TaWZr2N2 (P4mm)

TaWZr2N2 was built from TaWRu2N2 (P4mm; itself made from TaMoN by substitution) by replacing Ru by Zr.

How was it computed?
PBEsol: plane-wave DFT (VASP), gave the structure
PET-MAD-S 1.6: machine-learned potential, relaxed for itself

Computing times, on virtual CPUs of a shared server
Method | k-points | One run
PBEsol (VASP) | 14×14×5 | 2.8 min on 1 CPU
r2SCAN (VASP) | 14×14×5 | 3.8 min on 2 CPUs
PET-MAD-S 1.6 | n/a | under 1 s on 1 CPU
One run is the wall time to compute the 6-atom cell from scratch, at fixed geometry with those k-points, plus any analysis of its bands, orbitals and charges, which differs between methods.

A machine-learned potential finds that this structure, once disturbed, distorts and gains at least 33 meV per atom. The plasma energy is the unscreened one, from the bands' slopes on the Fermi surface, which was sampled on a fine grid of its own, and not on the k-mesh. It is not the plasmon's energy, which is shifted by transitions between bands. Among metals that have been measured, Drude fits to optical data mostly come within 10% of such values for simple and noble metals. They are up to about 40% lower for transition metals and their compounds, and lower still for strongly correlated ones. The mean over directions is a root mean square, and can be far from the value in any one direction: here the values in the basal plane and along c differ by a factor of up to 1.7. Spin-orbit coupling can matter with Ta and W: in tests on metals with 5d elements, it lowered the plasma energy by 5% typically and 17% at most. The product ρλ of resistivity and mean free path follows from the Fermi surface alone, which was sampled on a fine grid of its own, and not on the k-mesh. It assumes one mean free path λ for all electrons, and gives neither ρ nor λ by itself. The smaller it is, the less resistivity a thin film's or wire's surfaces add. As a guide to real films it is rough: among metals that have been measured, fits to resistivity against thickness match it for some, and are larger for most, at times tenfold. The mean over directions is a harmonic one, and can be far from the value in any one direction: here the values in the basal plane and along c differ by a factor of up to 2.4. Spin-orbit coupling can matter with Ta and W: in tests on W and Pt, it raised ρλ by 10 to 25%.

Where are the atoms?
The crystal is tetragonal, P4mm (No. 99), with a = 3.017 Å, c = 9.531 Å. Its sites are N 1a (0, 0, 0.396), 1b (1/2, 1/2, 0.607); Zr 1b (1/2, 1/2, 0.847), 1a (0, 0, 0.145); Ta 1b (1/2, 1/2, 0.371); W 1a (0, 0, 0.634).

What does the calculation predict?
Property | PBEsol | PET-MAD-S 1.6
Formation energy (eV/atom) | −0.587 | −0.562
Volume per atom (Å³) | 14.46 | 14.52
Drude plasma energy (mean over directions), in eV | 3.35 | n/a
Resistivity times mean free path, ρλ (mean over directions), in 10⁻¹⁶ Ω m² | 13.4 | n/a

It has no band gap in PBEsol, and the states at the Fermi level are mainly Zr d and W d.

What is known of its stability?
At 0 K, PET-MAD-S 1.6 finds it unstable, with imaginary vibration in a supercell of 24 atoms (down to 123i cm⁻¹).